Tetragonal Co3TlO4 from first principles

The starting structure is that of Pd3TlO4 (Fm-3m), with Pd replaced by Co.

VASP relaxed the atoms and the lattice in PBE+U, with PBE PAW potentials (O, Co, Tl_d), a 520 eV cutoff, Gaussian smearing of 0.05 eV, U = 3.32 eV on Co d and 4×4×4 k-points along the computed cell's own vectors. r2SCAN was run once at that geometry, with no U, from the same starting spins. The spins are collinear and spin–orbit coupling is left out, so no moment has an orbital part. An atom's moment is the part within a sphere round it, so the atoms' moments needn't add up to the cell's. In a test, such moments on V to Ni lay typically 0.2 to 0.4 μB from measured ordered moments. In a test, a search of spin orders like the one below ended with antiparallel spins for three in four known antiferromagnets, and with parallel ones for seven in eight ferromagnets.

Computing times, on virtual CPUs of a shared Intel Xeon server
Method | k-points | Work | Runs | Total CPU time
PBE+U (VASP) | 4×4×4 | 1 cell of 16 atoms, relaxed | 31 | 29 h
r2SCAN (VASP) | 4×4×4 | 1 cell of 16 atoms, fixed geometry | 1 | 4.9 h
A total includes any relaxation, mostly from another method's geometry, and further runs for band edges, spin states, other properties or references, whose cells and meshes can differ.

The relaxed crystal lies within 0.1 Å of the higher symmetry Fm-3m. In a test of crystals so near a higher symmetry, about one in twenty had stopped over 1 meV per atom short of its minimum. The PBE+U formation energy is against the pure elements, each relaxed by the same method but with no U on Co. It includes the fitted corrections of Wang et al. (2021) that the Materials Project uses: −0.687 eV for each O and −1.638 eV for each Co. In a test on known compounds, such values lay typically 0.05 eV per atom from measured enthalpies, and over 0.18 in one case of ten. It doesn't show whether the crystal is stable against other compounds.

Property | Method and value
Net spin moment of the 16-atom cell | PBE+U gives 0.00 μB, r2SCAN gives 0.00 μB
Formation energy | PBE+U gives −1.013 eV/atom
Volume | PBE+U gives 13.36 Å³ per atom

In PBE+U the state given has antiparallel spins that cancel, and a gap at the computed k-points. Its spins started with sizes of 4 μB on Co. The crystal was first relaxed from a start with parallel spins, and two other patterns of signs were then tried at that geometry. The lower lay 103 meV per atom of Co below the first state, so it was relaxed in its turn and is the one given. The first had parallel spins, with a net moment of 17.85 μB for this cell. An order that wasn't tried may lie lower. The same was done from low starting moments on Co, which ended 55 meV per atom higher, with up to 1.1 μB on Co. The relaxation kept the symmetry of the atoms and their starting spins. Any distortions of under 0.02 Å were then averaged out. The crystal started in the space group Fm-3m and ended in I4/m. That change may belong to this one state at 0 K, and need not be seen in a sample.

The crystal is tetragonal (I4/m). Its 16-atom cell in extended XYZ format, in Å:
16
Lattice="0 4.7354 4.751 4.751 0 4.751 4.751 4.7354 0" pbc="T T T"
O 3.367 1.368 3.398
O 6.104 6.104 8.118
O 8.118 8.102 8.149
O 8.149 6.104 6.135
O 1.384 1.368 1.353
O 1.353 3.367 3.367
O 6.135 8.102 6.104
O 3.398 3.367 1.384
Co 4.751 2.368 2.376
Co 2.376 0 2.376
Co 2.376 2.368 0
Co 0 2.368 2.376
Co 2.376 2.368 4.751
Co 2.376 4.735 2.376
Tl 4.751 4.735 4.751
Tl 0 0 0

Spin moments in μB, in the same order of atoms:
PBE+U: 0.04 −0.04 0.04 −0.04 0.04 −0.04 0.04 −0.04 2.59 2.60 −2.59 2.59 −2.59 −2.60 0.00 0.00
r2SCAN: 0.04 −0.04 0.04 −0.04 0.04 −0.04 0.04 −0.04 2.44 2.50 −2.44 2.44 −2.44 −2.50 0.00 0.00